Relaxed structures: Nb2CN

In Nb2CN, a fraction x of the C atoms was replaced by Si. Every composition used one cell of 12 atoms with 3 of these sites, and the atoms and the lattice relaxed.

Nb2CN (Amm2), relaxed in r2SCAN (VASP):
{"group": "Amm2", "cell": {"a": 5.722, "b": 3.006, "c": 15.598}, "sites": [["C", "2a", 0, 0, 0.1134], ["C", "2b", 0.5, 0, 0.4457], ["C", "2b", 0.5, 0, 0.7783], ["N", "2a", 0, 0, 0.4431], ["N", "2a", 0, 0, 0.7773], ["N", "2b", 0.5, 0, 0.1093], ["Nb", "4c", 0.2487, 0, 0.6665], ["Nb", "4c", 0.2511, 0, 0.0001], ["Nb", "4c", 0.2525, 0, 0.3333]]}

Nb2CN (Amm2), relaxed in PBE (Quantum ESPRESSO):
{"group": "Amm2", "cell": {"a": 5.735, "b": 3.01, "c": 15.616}, "sites": [["C", "2a", 0, 0, 0.1132], ["C", "2b", 0.5, 0, 0.4456], ["C", "2b", 0.5, 0, 0.7783], ["N", "2a", 0, 0, 0.4432], ["N", "2a", 0, 0, 0.7772], ["N", "2b", 0.5, 0, 0.1094], ["Nb", "4c", 0.2488, 0, 0.6665], ["Nb", "4c", 0.2509, 0, 0.0001], ["Nb", "4c", 0.2523, 0, 0.3333]]}

Nb6SiC2N3 (Amm2), relaxed in PBE (Quantum ESPRESSO):
{"group": "Amm2", "cell": {"a": 5.994, "b": 2.992, "c": 16.293}, "sites": [["C", "2a", 0, 0, 0.1174], ["C", "2b", 0.5, 0, 0.7741], ["N", "2a", 0, 0, 0.4472], ["N", "2a", 0, 0, 0.7748], ["N", "2b", 0.5, 0, 0.1128], ["Nb", "4c", 0.2258, 0, 0.0091], ["Nb", "4c", 0.2421, 0, 0.3242], ["Nb", "4c", 0.2531, 0, 0.667], ["Si", "2b", 0.5, 0, 0.4399]]}

Nb6Si2CN3 (Amm2), unstable to distortion according to a learned potential, relaxed in PBE (Quantum ESPRESSO):
{"group": "Amm2", "cell": {"a": 6.405, "b": 2.969, "c": 16.599}, "sites": [["C", "2b", 0.5, 0, 0.7775], ["N", "2a", 0, 0, 0.4422], ["N", "2a", 0, 0, 0.7845], ["N", "2b", 0.5, 0, 0.1126], ["Nb", "4c", 0.2272, 0, 0.9987], ["Nb", "4c", 0.2323, 0, 0.3258], ["Nb", "4c", 0.2898, 0, 0.6719], ["Si", "2a", 0, 0, 0.1218], ["Si", "2b", 0.5, 0, 0.4352]]}

Nb2SiN (Amm2), unstable to distortion according to a learned potential, relaxed in PBE (Quantum ESPRESSO):
{"group": "Amm2", "cell": {"a": 7.042, "b": 2.944, "c": 16.484}, "sites": [["N", "2a", 0, 0, 0.4431], ["N", "2a", 0, 0, 0.7956], ["N", "2b", 0.5, 0, 0.1155], ["Nb", "4c", 0.1972, 0, 0.3306], ["Nb", "4c", 0.2111, 0, 0.9922], ["Nb", "4c", 0.3005, 0, 0.6572], ["Si", "2a", 0, 0, 0.125], ["Si", "2b", 0.5, 0, 0.437], ["Si", "2b", 0.5, 0, 0.7904]]}
